RuAl7 (Cmmm)

This crystal was built from CuAl7 (Cmmm; itself made from Al by substitution) by replacing Cu by Ru.

Method
Structure relaxed by r2SCAN in our DFT code. Relaxed separately: the hybrid HSE06 (our DFT code), PBEsol (our DFT code) and the machine-learned potential PET-MAD-S 1.6.

Computing times, on virtual CPUs of a shared AMD EPYC server
Method | k-points | One run
r2SCAN (our DFT code) | 9×9×7 | 30 s on 1 CPU
PBEsol (our DFT code) | 9×9×7 | 28 s on 1 CPU
r2SCAN+D3(BJ)+SOC (our DFT code) | 9×9×7 | 72 s on 6 CPUs
HISS (our DFT code) | 7×7×6 | 60 s on 2 CPUs
HSE06 (our DFT code) | 7×7×6 | 60 s on 2 CPUs
PET-MAD-S 1.6 | n/a | under 1 s on 1 CPU
One run is the wall time to compute the 8-atom cell from scratch, at fixed geometry with those k-points, plus any analysis of its bands, orbitals and charges, which differs between methods.

HSE06 tends to make a metal's bands too wide and its moments too large, so a GGA is often nearer to measurement. The density of states is a broadened average over interpolated bands, and can be 20% or more from the value at the Fermi level itself.

Structure
The crystal is orthorhombic, Cmmm (No. 65), with a = 5.495 Å, b = 7.835 Å, c = 5.565 Å. Its sites are Al 8m (1/4, 1/4, 0.243), 2c (0, 1/2, 1/2), 2d (0, 0, 1/2), 2b (0, 1/2, 0); Ru 2a (0, 0, 0).

Properties
Property | Method and value
Formation energy (eV/atom) | r2SCAN gives −0.200, HSE06 gives −0.212, PBEsol gives −0.173, PET-MAD-S 1.6 gives −0.209
Volume per atom (Å³) | r2SCAN gives 14.98, HSE06 gives 15.05, PBEsol gives 15.04, PET-MAD-S 1.6 gives 14.86
Bulk modulus (GPa) | PBEsol gives 116, PET-MAD-S 1.6 gives 101
Density of states at E_F (states/eV per atom) | r2SCAN gives 0.45, HSE06 gives 0.39, PBEsol gives 0.47
Shear modulus (GPa) | PBEsol gives 40, PET-MAD-S 1.6 gives 55
Debye temperature from elasticity (K) | PBEsol gives 430, PET-MAD-S 1.6 gives 499
Highest phonon at Γ (cm⁻¹) | HSE06 gives 372, PBEsol gives 372, PET-MAD-S 1.6 gives 361

It has no band gap in r2SCAN, and the states at the Fermi level are mainly Al p and Ru d. It has none in HISS or HSE06 either.

Stability
At 0 K, PBEsol finds an imaginary vibration in a supercell of 144 atoms, which may only come from too few k-points, though PBEsol in the program GPAW finds no imaginary vibration at the zone centre.